Relaxed structures: Si2CGe

One point defect at a time was put into Si2CGe: C vacancy; Ge-on-Si antisite (3-fold site). The perfect cell has 36 atoms. Its lattice was held, and the atoms relaxed.

A neutral C vacancy in Si2CGe (P3m1), 36-atom cell, relaxed in PBE (VASP):
{"group": "R3m", "cell": {"a": 10.387, "c": 17.863}, "sites": [["C", "3a", 0, 0, 0.5085], ["C", "3a", 0, 0, 0.8401], ["C", "18c", 0.0068, 0.3367, 0.5103], ["Ge", "9b", 0.1719, 0.0859, 0.0094], ["Ge", "9b", 0.2188, 0.4376, 0.0097], ["Ge", "9b", 0.2207, 0.4413, 0.34], ["Si", "3a", 0, 0, 0.1608], ["Si", "3a", 0, 0, 0.4006], ["Si", "3a", 0, 0, 0.7332], ["Si", "9b", 0.2114, 0.4228, 0.8763], ["Si", "9b", 0.2217, 0.4433, 0.2056], ["Si", "9b", 0.2221, 0.4443, 0.5411], ["Si", "18c", 0.0138, 0.3403, 0.7365]]}

A neutral Ge-on-Si antisite (3-fold site) in Si2CGe (P3m1), 36-atom cell, relaxed in PBE (VASP):
{"group": "R3m", "cell": {"a": 10.387, "c": 17.863}, "sites": [["C", "9b", 0.0685, 0.5342, 0.0652], ["C", "9b", 0.1087, 0.5543, 0.4028], ["C", "9b", 0.1102, 0.5551, 0.7377], ["Ge", "3a", 0, 0, 0.2412], ["Ge", "3a", 0, 0, 0.4204], ["Ge", "3a", 0, 0, 0.5631], ["Ge", "3a", 0, 0, 0.8999], ["Ge", "18c", 0.0046, 0.3364, 0.5648], ["Si", "3a", 0, 0, 0.1028], ["Si", "3a", 0, 0, 0.7647], ["Si", "9b", 0.0985, 0.5493, 0.9617], ["Si", "9b", 0.1095, 0.219, 0.629], ["Si", "9b", 0.1109, 0.2218, 0.9642], ["Si", "18c", 0.0089, 0.3418, 0.4312]]}
